Relaxed structures: Cu2CoPbSe4

In Cu2CoPbSe4, a fraction x of the Co atoms was replaced by Zn. Every composition used one cell of 16 atoms with 2 of these sites, and the atoms and the lattice relaxed.

Cu2CoPbSe4 (Fmm2), spin-polarized, relaxed in PBEsol (GPAW):
{"group": "Fmm2", "cell": {"a": 8.12, "b": 8.131, "c": 10.879}, "sites": [["Co", "4a", 0, 0, 0.0001], ["Cu", "8b", 0.25, 0.25, 0.25], ["Pb", "4a", 0, 0, 0.4997], ["Se", "8c", 0, 0.2128, 0.8625], ["Se", "8d", 0.2131, 0, 0.1376]]}

Cu2ZnPbSe4 (Fmm2), relaxed in PBEsol (GPAW):
{"group": "Fmm2", "cell": {"a": 8.125, "b": 8.129, "c": 11.346}, "sites": [["Cu", "8b", 0.25, 0.25, 0.2499], ["Pb", "4a", 0, 0, 0.5001], ["Se", "8c", 0, 0.2288, 0.8597], ["Se", "8d", 0.2286, 0, 0.1404], ["Zn", "4a", 0, 0, 0.9999]]}
